Relaxed structures: RuFeS4

One point defect at a time was put into strained RuFeS4: Fe vacancy; Ru vacancy; Fe-on-Ru antisite. The perfect cell has 24 atoms. Its lattice was held, and the atoms relaxed.

RuFeS4 (P2/m), under +1.5% of biaxial strain in the (010) plane (on the ordered crystal's own axes), relaxed in PBEsol (VASP):
{"group": "P2/m", "cell": {"a": 4.523, "b": 3.421, "c": 5.56, "beta": 90.05}, "sites": [["Fe", "1a", 0, 0, 0], ["Ru", "1h", 0.5, 0.5, 0.5], ["S", "2m", 0.1936, 0, 0.6294], ["S", "2n", 0.2899, 0.5, 0.1166]]}

A neutral Fe vacancy in RuFeS4 (P2/m), under +1.5% of biaxial strain in the (010) plane (on the ordered crystal's own axes), 24-atom cell, relaxed in PBEsol (VASP):
{"group": "C2/m", "cell": {"a": 9.045, "b": 13.685, "c": 7.164, "beta": 129.1}, "sites": [["Fe", "2b", 0, 0.5, 0], ["Fe", "4g", 0, 0.2464, 0], ["Ru", "4h", 0, 0.1282, 0.5], ["Ru", "4h", 0, 0.3739, 0.5], ["S", "4i", 0.2139, 0.5, 0.6178], ["S", "4i", 0.2198, 0, 0.6265], ["S", "8j", 0.0918, 0.3736, 0.8891], ["S", "8j", 0.0971, 0.1284, 0.8846], ["S", "8j", 0.2209, 0.2512, 0.6293]]}

A neutral Ru vacancy in RuFeS4 (P2/m), under +1.5% of biaxial strain in the (010) plane (on the ordered crystal's own axes), 24-atom cell, spin-polarized, relaxed in PBEsol (VASP):
{"group": "C2/m", "cell": {"a": 9.045, "b": 13.685, "c": 7.164, "beta": 129.1}, "sites": [["Fe", "4g", 0, 0.1246, 0], ["Fe", "4g", 0, 0.3729, 0], ["Ru", "2d", 0, 0.5, 0.5], ["Ru", "4h", 0, 0.2415, 0.5], ["S", "4i", 0.0889, 0, 0.8865], ["S", "4i", 0.0962, 0.5, 0.8891], ["S", "8j", 0.0896, 0.2477, 0.8855], ["S", "8j", 0.2153, 0.3735, 0.6235], ["S", "8j", 0.2264, 0.1245, 0.6323]]}

A neutral Fe-on-Ru antisite in RuFeS4 (P2/m), under +1.5% of biaxial strain in the (010) plane (on the ordered crystal's own axes), 24-atom cell, relaxed in PBEsol (VASP):
{"group": "C2/m", "cell": {"a": 9.045, "b": 13.685, "c": 7.164, "beta": 129.1}, "sites": [["Fe", "2c", 0, 0, 0.5], ["Fe", "4g", 0, 0.1249, 0], ["Fe", "4g", 0, 0.3761, 0], ["Ru", "2d", 0, 0.5, 0.5], ["Ru", "4h", 0, 0.2482, 0.5], ["S", "4i", 0.0834, 0, 0.8736], ["S", "4i", 0.0879, 0.5, 0.8847], ["S", "8j", 0.0858, 0.2501, 0.883], ["S", "8j", 0.2126, 0.1211, 0.627], ["S", "8j", 0.2182, 0.3751, 0.6296]]}
